Relaxed structures: Pb2STe

In Pb2STe at 2 GPa, every Pb atom was replaced by Cd or Sn. Each began in the structure of Pb2STe, and the atoms and the lattice relaxed at 2 GPa within its symmetry.

Cd2STe (R-3m), at 2 GPa, relaxed in LDA (VASP):
{"group": "R-3m", "cell": {"a": 3.931, "c": 19.793}, "sites": [["Cd", "6c", 0, 0, 0.2406], ["S", "3b", 0, 0, 0.5], ["Te", "3a", 0, 0, 0]]}

Sn2STe (R-3m), at 2 GPa, relaxed in LDA (VASP):
{"group": "R-3m", "cell": {"a": 4.193, "c": 20.227}, "sites": [["S", "3b", 0, 0, 0.5], ["Sn", "6c", 0, 0, 0.2404], ["Te", "3a", 0, 0, 0]]}
